SnSi3O8 (R3m)

SnSi3O8 was built from GeSi3O8 (R3m; itself made from SiO2 by substitution) by replacing Ge by Sn.

The geometry is from PBEsol (420 eV cutoff) under symmetry constraints. Single-point runs followed with the hybrid HSE06. Values from the machine-learned potential MACE-MPA-0 follow a separate relaxation.

Computing times, on virtual CPUs of a shared Intel Xeon (Granite Rapids) server
Method | k-points | One run
PBEsol | 6×6×6 | 99 s on 1 CPU
r2SCAN | 6×6×6 | 52 s on 1 CPU
HSE06 | 3×3×3 | 2.3 min on 1 CPU
MACE-MPA-0 | n/a | under 1 s on 1 CPU
One run is the wall time to compute the 12-atom cell from scratch, at fixed geometry with those k-points, plus any analysis of its bands, orbitals and charges, which differs between methods.

A machine-learned potential finds that this structure, once disturbed, distorts and gains at least 85 meV per atom.

Property | Method and value
Band gap (eV) | PBEsol gives 3.23, HSE06 gives 5.06
Formation energy (eV/atom) | PBEsol gives −2.376, MACE-MPA-0 gives −2.498
Volume per atom (Å³) | PBEsol gives 19.50, MACE-MPA-0 gives 19.76
Harmonic-mean electron mass (m_e) | PBEsol gives 0.767
Harmonic-mean hole mass (m_e) | PBEsol gives 2.17
Highest TO phonon at Γ (cm⁻¹) | PBEsol gives 1205, MACE-MPA-0 gives 1196

In PBEsol the gap is direct; the valence edge is mainly O p; the conduction edge is mainly Sn s and O s.

At 0 K, PBEsol finds it unstable, with imaginary vibration at the zone centre (down to 196i cm⁻¹).

{"space_group": "R3m (No. 160, hexagonal axes)", "abc_angstrom": [5.434, 5.434, 27.456], "angles": [90, 90, 120], "sites": [["O", "3a", 0, 0, 0.6907], ["O", "9b", 0.3339, 0.167, 0.1007], ["O", "3a", 0, 0, 0.1768], ["O", "9b", 0.1754, 0.3508, 0.2784], ["Si", "3a", 0, 0, 0.1179], ["Si", "3a", 0, 0, 0.7491], ["Si", "3a", 0, 0, 0.632], ["Sn", "3a", 0, 0, 0.246]]}